Crystal record: Ba3B2P4 (P212121)

Ba3B2P4 was derived from Ba3B2N4 (P212121) by replacing N by P.

How was it computed?
We optimised the atoms and lattice with plane-wave PBEsol in our DFT code, keeping the symmetry. We then ran the hybrid PBE0@PBE (GPAW) on the result. For comparison we relaxed it with the machine-learned potential PET-OMat-S.

Computing times, on virtual CPUs of a shared Intel Xeon (Granite Rapids) server
Method | k-points | One run
PBEsol (our DFT code) | 5×2×1 | 2.2 min on 2 CPUs
PBE0@PBE (GPAW) | 3×1×1 | not given
PET-OMat-S | n/a | under 1 s on 1 CPU
One run is the wall time to compute the 36-atom cell from scratch, at fixed geometry with those k-points, plus any analysis of its bands, orbitals and charges, which differs between methods.

The formation energy's elemental references include orthorhombic P.

Where are the atoms?
data_Ba3B2P4
_symmetry_space_group_name_H-M 'P212121'
_symmetry_Int_Tables_number 19
_cell_length_a 4.692
_cell_length_b 13.1
_cell_length_c 16.544
_cell_angle_alpha 90
_cell_angle_beta 90
_cell_angle_gamma 90
loop_
_atom_site_label
_atom_site_fract_x
_atom_site_fract_y
_atom_site_fract_z
B1 0.3891 0.0059 0.9835
B2 0.2699 0.136 0.2388
P1 0.1749 0.0099 0.2121
P2 0.0885 0.6073 0.0001
P3 0.7719 0.3688 0.0378
P4 0.4169 0.2585 0.2542
Ba1 0.33 0.4743 0.1564
Ba2 0.7487 0.141 0.1026
Ba3 0.085 0.8075 0.1169

What is known of its stability?
At 0 K, PBEsol finds almost no stiffness against one strain.

What does the calculation predict?
Property | Method and value
Band gap (eV) | PBEsol gives 1.52, PBE0@PBE gives 2.87
Formation energy (eV/atom) | PBEsol gives −0.688, PET-OMat-S gives −0.707
Volume per atom (Å³) | PBEsol gives 28.24, PET-OMat-S gives 30.17
Highest TO phonon at Γ (cm⁻¹) | PBEsol gives 1162, PET-OMat-S gives 1152

In PBEsol the gap is nearly direct; the valence edge is mainly P p; the conduction edge is mainly Ba d and B p.